Relaxed structures from a DFT study of interstitial N in GeSe (Pnma)

They can include metastable forms and reference structures, such as a clean host or a free molecule. Learned potentials proposed many of the starting structures, and made any amorphous part.

A periodic cell (Ge24NSe24, charge -2, net moment 1 μB), relaxed in HSE06:
49
Lattice="0 -3.7969 -9.0978 0 -11.3908 0 -10.9665 0 -4.5489" pbc="T T T"
Se -9.267 -12.28 -11.609
Se -9.323 -8.502 -11.606
Se -9.421 -4.688 -11.568
Ge -6.824 -12.353 -10.917
Ge -6.886 -8.306 -10.92
Ge -7.02 -4.646 -10.749
Ge -1.421 -8.55 -9.48
Ge -1.484 -12.415 -9.383
Se -7.152 -10.334 -9.405
Se -7.511 -6.581 -9.167
Se -4.128 -4.843 -9.166
Ge -1.607 -4.778 -9.186
N -10.874 -10.462 -9.057
Se -3.924 -8.63 -9.078
Se -7.439 -2.719 -9.124
Se -3.992 -12.312 -9.043
Ge -10.058 -6.582 -8.397
Ge -9.943 -2.89 -8.373
Ge -9.327 -10.465 -8.112
Ge -4.298 -2.926 -7.468
Ge -4.278 -6.729 -7.43
Ge -4.109 -10.469 -7.279
Se -1.865 -2.935 -6.983
Se -1.59 -10.441 -6.942
Se -1.869 -6.685 -6.926
Se -9.418 -8.422 -6.723
Se -9.307 -4.723 -6.697
Se -9.48 -12.464 -6.61
Ge -6.914 -12.311 -6.322
Ge -6.852 -8.448 -6.322
Ge -6.784 -4.674 -6.321
Ge -1.439 -4.803 -5.363
Ge -0.684 -12.063 -5.149
Ge -0.737 -8.854 -5.084
Se -7.146 -10.395 -4.651
Se -7.042 -6.591 -4.601
Se -7.051 -2.772 -4.611
Se -3.782 -4.833 -4.506
Se -3.378 -12.317 -4.445
Se -3.385 -8.672 -4.446
Ge -9.549 -6.577 -4.213
Ge -9.585 -2.806 -4.209
Ge -9.635 -10.377 -4.143
Ge -3.983 -6.826 -2.874
Ge -3.996 -2.816 -2.894
Ge -4.043 -10.51 -2.827
Se -1.602 -6.694 -2.059
Se -1.648 -2.888 -2.067
Se -1.738 -10.507 -1.855

A periodic cell (Ge24NSe24, charge -3), relaxed in HSE06:
49
Lattice="0 -3.7969 -9.0978 0 -11.3908 0 -10.9665 0 -4.5489" pbc="T T T"
Se -9.175 -12.281 -11.521
Se -9.221 -8.48 -11.489
Se -9.312 -4.71 -11.465
Ge -6.646 -12.359 -10.947
Ge -6.749 -8.436 -10.838
Ge -6.885 -4.775 -10.704
Ge -1.377 -8.547 -9.5
Se -6.754 -10.463 -9.385
Ge -1.444 -12.413 -9.332
Se -3.886 -8.557 -9.18
Se -4.132 -4.855 -9.167
Ge -1.594 -4.795 -9.167
Se -7.224 -2.78 -9.17
Se -3.945 -12.367 -9.104
Se -7.357 -6.668 -9.033
Ge -9.734 -2.792 -8.575
Ge -9.564 -10.182 -8.544
Ge -9.863 -6.633 -8.339
Ge -4.264 -10.444 -7.479
Ge -4.313 -6.738 -7.454
Ge -4.321 -2.946 -7.476
Se -9.338 -12.25 -6.982
Se -1.784 -10.445 -7.002
Se -1.896 -2.991 -6.992
Se -1.902 -6.676 -6.946
Se -9.325 -4.636 -6.794
Se -9.49 -8.375 -6.511
Ge -6.884 -12.249 -6.42
Ge -6.984 -8.428 -6.301
Ge -6.831 -4.654 -6.31
Ge -1.43 -4.83 -5.342
Ge -0.978 -12.094 -5.109
Ge -1.025 -8.867 -5.1
Se -7.139 -10.413 -4.66
Se -7.132 -2.716 -4.686
Se -7.071 -6.531 -4.575
Se -3.775 -4.84 -4.481
Se -3.532 -12.331 -4.445
N -0.389 -10.495 -4.37
Se -3.518 -8.703 -4.388
Ge -9.586 -10.387 -4.062
Ge -9.564 -6.596 -4.117
Ge -9.593 -2.829 -4.055
Ge -3.982 -6.799 -2.808
Ge -3.97 -2.853 -2.83
Ge -4.032 -10.549 -2.736
Se -1.599 -2.866 -2.092
Se -1.597 -6.71 -2.035
Se -1.712 -10.525 -1.791

A periodic cell (Ge24NSe24, charge +1), relaxed in DD-RSH-CAM:
49
Lattice="0 -3.7969 -9.0978 0 -11.3908 0 -10.9665 0 -4.5489" pbc="T T T"
Ge -9.674 -10.314 -13.09
Ge -9.698 -6.579 -13.117
Ge -9.64 -14.046 -12.502
Se -9.261 -8.435 -11.417
Se -9.295 -4.703 -11.299
Se -9.146 -12.096 -11.214
Ge -6.764 -8.419 -10.774
Ge -6.622 -12.203 -10.67
Ge -6.701 -4.6 -10.725
Se -7.1 -10.3 -9.056
Se -3.698 -8.709 -9.102
Se -7.157 -6.532 -9.09
Se -3.801 -4.895 -9.06
Se -3.612 -12.523 -9.016
Se -7.064 -2.728 -9.017
Ge -9.645 -10.316 -8.632
Ge -9.667 -6.532 -8.617
Ge -9.613 -2.761 -8.64
N -0.491 -13.82 -8.298
Ge -4.034 -10.601 -7.381
Ge -4.06 -6.833 -7.386
Ge -4.031 -3.001 -7.394
Se -9.428 -12.251 -6.969
Se -9.372 -8.413 -6.949
Se -9.353 -4.633 -6.924
Se -1.57 -10.554 -6.773
Se -1.497 -2.977 -6.783
Se -1.638 -6.756 -6.639
Ge -7.016 -12.172 -6.317
Ge -6.939 -8.355 -6.315
Ge -6.872 -4.597 -6.307
Ge -1.283 -12.387 -5.045
Ge -1.388 -8.687 -5.03
Se -3.797 -12.438 -4.652
Se -7.573 -10.276 -4.678
Ge -1.476 -5.045 -4.736
Se -3.903 -8.671 -4.585
Se -7.209 -6.5 -4.612
Se -4.053 -4.819 -4.646
Se -7.238 -2.69 -4.65
Ge -4.208 -6.721 -2.96
Ge -4.275 -2.916 -2.957
Ge -4.105 -10.573 -2.895
Se -1.633 -6.63 -2.582
Se -1.789 -2.922 -2.36
Se -1.656 -10.563 -2.31
Ge -1.286 -4.838 -0.781
Ge -1.349 -1.069 -0.653
Ge -1.144 -8.709 -0.515

A periodic cell (Ge24NSe24, net moment 1 μB), relaxed in DD-RSH-CAM:
49
Lattice="0 -3.7969 -9.0978 0 -11.3908 0 -10.9665 0 -4.5489" pbc="T T T"
Ge -9.655 -6.601 -13.032
Ge -9.963 -14.194 -12.943
Se -9.192 -12.287 -11.475
Se -9.166 -8.478 -11.366
Se -9.248 -4.656 -11.397
Ge -6.713 -12.51 -11.079
Ge -6.744 -4.449 -11.046
Ge -6.711 -8.453 -10.573
Se -3.644 -12.392 -9.068
Se -3.674 -8.59 -9.053
Se -3.631 -4.776 -9.086
Se -7.077 -2.738 -9.145
Se -7.143 -10.347 -9.014
Se -7.051 -6.558 -8.893
Ge -9.564 -2.73 -8.659
Ge -9.62 -10.344 -8.599
Ge -9.585 -6.562 -8.593
Ge -4.055 -10.515 -7.393
Ge -4.045 -6.665 -7.422
Ge -4.065 -2.908 -7.429
Se -9.287 -12.255 -6.907
Se -9.441 -8.45 -6.877
Se -9.343 -4.607 -6.942
Se -1.613 -10.466 -6.679
Ge -6.909 -8.261 -6.731
Se -1.623 -6.67 -6.658
Se -1.628 -2.848 -6.623
Ge -6.84 -12.303 -6.307
Ge -6.869 -4.597 -6.325
Ge -1.388 -8.576 -4.963
Ge -1.422 -12.31 -4.939
Ge -1.357 -4.776 -4.94
Se -7.434 -10.317 -4.765
Se -7.188 -6.545 -4.766
Se -3.927 -8.546 -4.564
Se -7.209 -2.744 -4.589
Se -3.96 -12.376 -4.535
Se -3.856 -4.767 -4.472
Ge -9.596 -6.542 -4.005
N -6.465 -10.405 -3.207
Ge -4.355 -10.437 -2.984
Ge -4.211 -6.683 -2.805
Ge -4.184 -2.888 -2.765
Se -1.577 -10.433 -2.268
Se -1.672 -6.656 -2.283
Se -1.646 -2.842 -2.28
Ge -1.194 -8.554 -0.637
Ge -1.221 -4.746 -0.632
Ge -1.183 -0.92 -0.648

A periodic cell (Ge24NSe24, charge -1), relaxed in DD-RSH-CAM:
49
Lattice="0 -3.7969 -9.0978 0 -11.3908 0 -10.9665 0 -4.5489" pbc="T T T"
Ge -9.647 -10.43 -13.021
Se -9.19 -12.371 -11.451
Se -9.267 -4.754 -11.49
Se -9.219 -8.487 -11.444
Ge -6.733 -12.314 -10.811
Ge -6.739 -8.482 -10.842
Ge -6.789 -4.701 -10.837
Se -7.159 -10.399 -9.163
Ge -1.589 -8.795 -9.204
Se -4.103 -8.493 -9.169
Se -7.161 -6.602 -9.163
Se -4.006 -12.509 -9.102
Ge -1.542 -11.994 -9.112
Se -7.194 -2.839 -9.142
Se -3.794 -4.818 -9.043
Ge -9.63 -10.419 -8.632
Ge -9.658 -6.624 -8.618
Ge -9.679 -2.867 -8.627
N -2.07 -10.393 -7.918
Ge -4.015 -10.463 -7.53
Ge -4.253 -6.686 -7.372
Ge -4.143 -2.954 -7.32
Se -9.338 -12.325 -6.965
Se -9.352 -8.537 -6.95
Se -9.339 -4.735 -6.919
Se -1.752 -6.756 -6.764
Se -1.697 -2.83 -6.622
Ge -6.839 -12.293 -6.375
Ge -6.88 -8.506 -6.351
Ge -6.866 -4.707 -6.359
Se -1.085 -10.497 -6.333
Ge -1.396 -4.797 -5.092
Ge -1.353 -8.42 -4.87
Se -7.196 -10.419 -4.68
Se -7.233 -6.617 -4.668
Se -7.173 -2.802 -4.688
Se -3.96 -12.374 -4.586
Ge -1.468 -12.519 -4.516
Se -3.817 -8.607 -4.487
Se -3.855 -4.856 -4.491
Ge -9.64 -2.839 -4.082
Ge -9.668 -10.442 -4.05
Ge -4.181 -2.897 -2.89
Ge -4.151 -10.529 -2.801
Ge -4.165 -6.739 -2.772
Se -1.723 -10.51 -2.298
Se -1.699 -2.933 -2.333
Se -1.751 -6.669 -2.041
Ge -1.355 -1.012 -0.705

A periodic cell (Ge24NSe24, charge -2, net moment 1 μB), relaxed in DD-RSH-CAM:
49
Lattice="0 -3.7969 -9.0978 0 -11.3908 0 -10.9665 0 -4.5489" pbc="T T T"
Se -9.268 -12.279 -11.606
Se -9.327 -8.5 -11.609
Se -9.424 -4.69 -11.562
Ge -6.814 -12.35 -10.918
Ge -6.88 -8.302 -10.92
Ge -7.015 -4.645 -10.744
Ge -1.412 -8.55 -9.476
Ge -1.478 -12.417 -9.377
Se -7.169 -10.332 -9.395
Se -7.517 -6.583 -9.161
Se -4.13 -4.845 -9.169
Ge -1.601 -4.779 -9.18
Se -3.998 -12.312 -9.052
N -10.871 -10.462 -9.06
Se -3.927 -8.631 -9.083
Se -7.443 -2.715 -9.118
Ge -10.084 -6.588 -8.399
Ge -9.963 -2.888 -8.374
Ge -9.332 -10.463 -8.113
Ge -4.313 -2.924 -7.471
Ge -4.288 -6.733 -7.429
Ge -4.124 -10.473 -7.28
Se -1.593 -10.444 -6.951
Se -1.866 -2.928 -6.984
Se -1.867 -6.689 -6.921
Se -9.417 -8.432 -6.722
Se -9.302 -4.723 -6.69
Se -9.471 -12.451 -6.613
Ge -6.891 -12.307 -6.32
Ge -6.836 -8.449 -6.322
Ge -6.773 -4.673 -6.319
Ge -1.427 -4.8 -5.359
Ge -0.672 -12.062 -5.152
Ge -0.728 -8.858 -5.09
Se -7.141 -10.394 -4.642
Se -7.034 -6.593 -4.593
Se -7.043 -2.769 -4.604
Se -3.376 -12.32 -4.454
Se -3.382 -8.671 -4.452
Se -3.78 -4.835 -4.51
Ge -9.551 -6.577 -4.22
Ge -9.588 -2.804 -4.218
Ge -9.641 -10.377 -4.143
Ge -3.992 -6.827 -2.873
Ge -4.005 -2.818 -2.897
Ge -4.047 -10.513 -2.829
Se -1.6 -6.695 -2.06
Se -1.648 -2.886 -2.069
Se -1.736 -10.509 -1.855

A periodic cell (Ge24NSe24, charge -3), relaxed in DD-RSH-CAM:
49
Lattice="0 -3.7969 -9.0978 0 -11.3908 0 -10.9665 0 -4.5489" pbc="T T T"
Se -9.178 -12.278 -11.517
Se -9.223 -8.479 -11.488
Se -9.314 -4.71 -11.458
Ge -6.638 -12.358 -10.945
Ge -6.744 -8.434 -10.834
Ge -6.876 -4.775 -10.701
Ge -1.366 -8.548 -9.496
Se -6.765 -10.463 -9.371
Ge -1.436 -12.415 -9.329
Se -3.887 -8.555 -9.187
Se -4.134 -4.855 -9.168
Ge -1.587 -4.796 -9.162
Se -7.228 -2.778 -9.166
Se -3.947 -12.368 -9.115
Se -7.365 -6.67 -9.028
Ge -9.755 -2.791 -8.578
Ge -9.563 -10.178 -8.545
Ge -9.886 -6.639 -8.342
Ge -4.284 -10.447 -7.489
Ge -4.323 -6.74 -7.454
Ge -4.335 -2.944 -7.478
Se -9.336 -12.244 -6.985
Se -1.79 -10.447 -7.013
Se -1.895 -2.983 -6.991
Se -1.898 -6.678 -6.94
Se -9.325 -4.638 -6.789
Se -9.488 -8.384 -6.508
Ge -6.872 -12.246 -6.42
Ge -6.971 -8.426 -6.301
Ge -6.822 -4.653 -6.309
Ge -1.417 -4.826 -5.336
Ge -0.97 -12.088 -5.113
Ge -1.017 -8.872 -5.11
Se -7.136 -10.411 -4.656
Se -7.13 -2.713 -4.684
Se -7.063 -6.531 -4.568
Se -3.531 -12.334 -4.452
Se -3.773 -4.842 -4.483
N -0.383 -10.493 -4.375
Se -3.511 -8.707 -4.39
Ge -9.593 -10.387 -4.062
Ge -9.567 -6.596 -4.124
Ge -9.603 -2.829 -4.058
Ge -3.987 -6.803 -2.807
Ge -3.976 -2.854 -2.829
Ge -4.036 -10.554 -2.735
Se -1.596 -2.864 -2.093
Se -1.592 -6.709 -2.037
Se -1.708 -10.53 -1.791

A periodic cell (Ge24NSe24, charge -2, atomic moments summing to 0.6 μB), relaxed in r2SCAN+rVV10:
49
Lattice="0 -3.7969 -9.0978 0 -11.3908 0 -10.9665 0 -4.5489" pbc="T T T"
Se -9.273 -12.285 -11.597
Se -9.32 -8.501 -11.594
Se -9.415 -4.698 -11.555
Ge -6.819 -12.353 -10.916
Ge -6.872 -8.315 -10.922
Ge -6.997 -4.643 -10.76
Ge -1.423 -8.545 -9.486
Ge -1.48 -12.408 -9.387
Se -7.131 -10.333 -9.405
Se -7.492 -6.58 -9.17
Se -4.128 -4.846 -9.159
Ge -1.602 -4.775 -9.186
N -10.871 -10.462 -9.057
Se -3.929 -8.627 -9.083
Se -7.434 -2.728 -9.127
Se -3.991 -12.324 -9.04
Ge -10.053 -6.596 -8.426
Ge -9.956 -2.873 -8.408
Ge -9.315 -10.466 -8.114
Ge -4.288 -6.737 -7.414
Ge -4.31 -2.93 -7.446
Ge -4.13 -10.468 -7.281
Se -1.866 -2.942 -6.973
Se -1.607 -10.444 -6.937
Se -1.867 -6.673 -6.916
Se -9.412 -8.415 -6.727
Se -9.302 -4.722 -6.73
Se -9.48 -12.47 -6.618
Ge -6.905 -12.317 -6.32
Ge -6.839 -8.449 -6.321
Ge -6.772 -4.669 -6.31
Ge -1.417 -4.801 -5.337
Ge -0.686 -12.073 -5.142
Ge -0.736 -8.845 -5.081
Se -7.137 -10.398 -4.646
Se -7.04 -6.592 -4.593
Se -7.038 -2.766 -4.594
Se -3.412 -12.328 -4.463
Se -3.412 -8.666 -4.453
Se -3.772 -4.821 -4.507
Ge -9.55 -6.578 -4.208
Ge -9.582 -2.806 -4.212
Ge -9.635 -10.382 -4.134
Ge -4.006 -6.813 -2.874
Ge -4.016 -2.817 -2.884
Ge -4.058 -10.518 -2.828
Se -1.618 -6.684 -2.071
Se -1.658 -2.887 -2.078
Se -1.736 -10.496 -1.868
